Relaxed structures: GaAl4N5

A uniaxial stress strained GaAl4N5 along [100]. Positive strain is tensile. Indices refer to the conventional cell of the ordered crystal (I4/m). On the cubic axes of the simpler crystal in which Al and Ga aren't told apart, [100] is of the type <310>. The atoms and the rest of the lattice relaxed, so that the only stress is the imposed one.

GaAl4N5 (I4/m), relaxed in PBEsol (VASP):
{"group": "I4/m", "cell": {"a": 6.46, "c": 4.08}, "sites": [["Al", "8h", 0.1017, 0.3008, 0], ["Ga", "2b", 0, 0, 0.5], ["N", "2a", 0, 0, 0], ["N", "8h", 0.1036, 0.3056, 0.5]]}

GaAl4N5 (I4/m), -1.5% uniaxial strain along [100], relaxed in HSE06 (VASP):
{"group": "C2/m", "cell": {"a": 9.024, "b": 4.09, "c": 6.342, "beta": 134.3}, "sites": [["Al", "4i", 0.1013, 0, 0.8004], ["Al", "4i", 0.1993, 0.5, 0.5978], ["Ga", "2b", 0, 0.5, 0], ["N", "2a", 0, 0, 0], ["N", "4i", 0.1036, 0.5, 0.7984], ["N", "4i", 0.1943, 0, 0.5908]]}

GaAl4N5 (I4/m), -1.5% uniaxial strain along [100], relaxed in PBEsol (VASP):
{"group": "C2/m", "cell": {"a": 9.054, "b": 4.101, "c": 6.363, "beta": 134.32}, "sites": [["Al", "4i", 0.1015, 0, 0.8008], ["Al", "4i", 0.1994, 0.5, 0.5976], ["Ga", "2b", 0, 0.5, 0], ["N", "2a", 0, 0, 0], ["N", "4i", 0.1035, 0.5, 0.7982], ["N", "4i", 0.1942, 0, 0.5908]]}

GaAl4N5 (I4/m), -1.5% uniaxial strain along [100], relaxed in r2SCAN (VASP):
{"group": "C2/m", "cell": {"a": 9.034, "b": 4.094, "c": 6.349, "beta": 134.31}, "sites": [["Al", "4i", 0.1014, 0, 0.8005], ["Al", "4i", 0.1993, 0.5, 0.5977], ["Ga", "2b", 0, 0.5, 0], ["N", "2a", 0, 0, 0], ["N", "4i", 0.1037, 0.5, 0.7982], ["N", "4i", 0.1941, 0, 0.5904]]}

GaAl4N5 (I4/m), -3% uniaxial strain along [100], relaxed in HSE06 (VASP):
{"group": "C2/m", "cell": {"a": 8.947, "b": 4.113, "c": 6.245, "beta": 133.61}, "sites": [["Al", "4i", 0.1011, 0, 0.8003], ["Al", "4i", 0.1995, 0.5, 0.598], ["Ga", "2b", 0, 0.5, 0], ["N", "2a", 0, 0, 0], ["N", "4i", 0.1036, 0.5, 0.7986], ["N", "4i", 0.1941, 0, 0.5907]]}

GaAl4N5 (I4/m), -3% uniaxial strain along [100], relaxed in PBEsol (VASP):
{"group": "C2/m", "cell": {"a": 8.978, "b": 4.124, "c": 6.266, "beta": 133.63}, "sites": [["Al", "4i", 0.1014, 0, 0.8007], ["Al", "4i", 0.1995, 0.5, 0.5978], ["Ga", "2b", 0, 0.5, 0], ["N", "2a", 0, 0, 0], ["N", "4i", 0.1034, 0.5, 0.7985], ["N", "4i", 0.194, 0, 0.5907]]}

GaAl4N5 (I4/m), -3% uniaxial strain along [100], relaxed in r2SCAN (VASP):
{"group": "C2/m", "cell": {"a": 8.957, "b": 4.117, "c": 6.253, "beta": 133.62}, "sites": [["Al", "4i", 0.1012, 0, 0.8004], ["Al", "4i", 0.1995, 0.5, 0.5978], ["Ga", "2b", 0, 0.5, 0], ["N", "2a", 0, 0, 0], ["N", "4i", 0.1037, 0.5, 0.7985], ["N", "4i", 0.1939, 0, 0.5904]]}

GaAl4N5 (I4/m), -4.5% uniaxial strain along [100], relaxed in HSE06 (VASP):
{"group": "C2/m", "cell": {"a": 8.875, "b": 4.138, "c": 6.149, "beta": 132.91}, "sites": [["Al", "4i", 0.101, 0, 0.8002], ["Al", "4i", 0.1997, 0.5, 0.5981], ["Ga", "2b", 0, 0.5, 0], ["N", "2a", 0, 0, 0], ["N", "4i", 0.1036, 0.5, 0.7989], ["N", "4i", 0.1939, 0, 0.5906]]}

GaAl4N5 (I4/m), -4.5% uniaxial strain along [100], relaxed in PBEsol (VASP):
{"group": "C2/m", "cell": {"a": 8.907, "b": 4.148, "c": 6.169, "beta": 132.94}, "sites": [["Al", "4i", 0.1012, 0, 0.8006], ["Al", "4i", 0.1997, 0.5, 0.5979], ["Ga", "2b", 0, 0.5, 0], ["N", "2a", 0, 0, 0], ["N", "4i", 0.1034, 0.5, 0.7988], ["N", "4i", 0.1937, 0, 0.5906]]}

GaAl4N5 (I4/m), -4.5% uniaxial strain along [100], relaxed in r2SCAN (VASP):
{"group": "C2/m", "cell": {"a": 8.884, "b": 4.142, "c": 6.156, "beta": 132.92}, "sites": [["Al", "4i", 0.1011, 0, 0.8003], ["Al", "4i", 0.1997, 0.5, 0.598], ["Ga", "2b", 0, 0.5, 0], ["N", "2a", 0, 0, 0], ["N", "4i", 0.1037, 0.5, 0.7987], ["N", "4i", 0.1936, 0, 0.5903]]}

GaAl4N5 (I4/m), -4.5% uniaxial strain along [100], other dimensions held, relaxed in HSE06 (VASP):
{"group": "C2/m", "cell": {"a": 8.903, "b": 4.068, "c": 6.149, "beta": 133.68}, "sites": [["Al", "4i", 0.1012, 0, 0.8005], ["Al", "4i", 0.1994, 0.5, 0.5979], ["Ga", "2b", 0, 0.5, 0], ["N", "2a", 0, 0, 0], ["N", "4i", 0.1037, 0.5, 0.7986], ["N", "4i", 0.194, 0, 0.5907]]}

GaAl4N5 (I4/m), -4.5% uniaxial strain along [100], other dimensions held, relaxed in PBEsol (VASP):
{"group": "C2/m", "cell": {"a": 8.932, "b": 4.08, "c": 6.169, "beta": 133.68}, "sites": [["Al", "4i", 0.1014, 0, 0.8008], ["Al", "4i", 0.1995, 0.5, 0.5976], ["Ga", "2b", 0, 0.5, 0], ["N", "2a", 0, 0, 0], ["N", "4i", 0.1035, 0.5, 0.7986], ["N", "4i", 0.1939, 0, 0.5907]]}

GaAl4N5 (I4/m), -4.5% uniaxial strain along [100], other dimensions held, relaxed in r2SCAN (VASP):
{"group": "C2/m", "cell": {"a": 8.913, "b": 4.073, "c": 6.156, "beta": 133.68}, "sites": [["Al", "4i", 0.1013, 0, 0.8006], ["Al", "4i", 0.1995, 0.5, 0.5977], ["Ga", "2b", 0, 0.5, 0], ["N", "2a", 0, 0, 0], ["N", "4i", 0.1038, 0.5, 0.7985], ["N", "4i", 0.1938, 0, 0.5904]]}
